Relaxed structures: Ga2BP3

One point defect at a time was put into Ga2BP3: P vacancy (next to 3 B and 1 Ga); P vacancy (next to 1 B). The perfect cell has 24 atoms. Its lattice was held, and the atoms relaxed.

A neutral P vacancy (next to 3 B and 1 Ga) in Ga2BP3 (P3m1), 24-atom cell, spin-polarized, relaxed in r2SCAN:
{"group": "P3m1", "cell": {"a": 7.297, "c": 9.034}, "sites": [["B", "1b", "1/3", "2/3", 0.323], ["B", "3d", 0.4821, 0.241, 0.309], ["Ga", "1a", 0, 0, 0.6487], ["Ga", "1c", "2/3", "1/3", 0.9828], ["Ga", "3d", 0.0085, 0.5042, 0.6611], ["Ga", "3d", 0.1653, 0.3307, 0.0232], ["P", "1b", "1/3", "2/3", 0.1111], ["P", "1c", "2/3", "1/3", 0.7342], ["P", "3d", 0.003, 0.5015, 0.4024], ["P", "3d", 0.1638, 0.3276, 0.7618], ["P", "3d", 0.3516, 0.1758, 0.1115]]}

A neutral P vacancy (next to 3 B and 1 Ga) in Ga2BP3 (P3m1), 24-atom cell, spin-polarized, relaxed in PBEsol:
{"group": "P3m1", "cell": {"a": 7.261, "c": 9.02}, "sites": [["B", "1b", "1/3", "2/3", 0.3236], ["B", "3d", 0.4835, 0.2417, 0.3098], ["Ga", "1a", 0, 0, 0.646], ["Ga", "1c", "2/3", "1/3", 0.9805], ["Ga", "3d", 0.0103, 0.5052, 0.6604], ["Ga", "3d", 0.1649, 0.3299, 0.0238], ["P", "1b", "1/3", "2/3", 0.1117], ["P", "1c", "2/3", "1/3", 0.7317], ["P", "3d", 0.0054, 0.5027, 0.4019], ["P", "3d", 0.163, 0.3261, 0.7626], ["P", "3d", 0.3532, 0.1766, 0.1125]]}

A neutral P vacancy (next to 1 B) in Ga2BP3 (P3m1), 24-atom cell, relaxed in r2SCAN:
{"group": "P3m1", "cell": {"a": 7.297, "c": 9.034}, "sites": [["B", "1a", 0, 0, 0.3632], ["B", "3d", 0.5045, 0.0089, 0.3203], ["Ga", "1b", "1/3", "2/3", 0.0128], ["Ga", "1c", "2/3", "1/3", 0.6579], ["Ga", "3d", 0.1652, 0.3305, 0.6539], ["Ga", "3d", 0.2893, 0.1446, 0.0163], ["P", "1b", "1/3", "2/3", 0.7494], ["P", "1c", "2/3", "1/3", 0.3923], ["P", "3d", 0.1632, 0.3264, 0.3894], ["P", "3d", 0.332, 0.166, 0.7545], ["P", "3d", 0.503, 0.0059, 0.1035]]}

A neutral P vacancy (next to 1 B) in Ga2BP3 (P3m1), 24-atom cell, relaxed in PBEsol:
{"group": "P3m1", "cell": {"a": 7.261, "c": 9.02}, "sites": [["B", "1a", 0, 0, 0.3594], ["B", "3d", 0.5034, 0.0068, 0.3213], ["Ga", "1b", "1/3", "2/3", 0.0121], ["Ga", "1c", "2/3", "1/3", 0.6577], ["Ga", "3d", 0.1649, 0.3298, 0.6523], ["Ga", "3d", 0.2852, 0.1426, 0.0181], ["P", "1b", "1/3", "2/3", 0.7491], ["P", "1c", "2/3", "1/3", 0.3918], ["P", "3d", 0.1638, 0.3276, 0.3875], ["P", "3d", 0.3316, 0.1658, 0.7561], ["P", "3d", 0.5034, 0.0068, 0.1043]]}
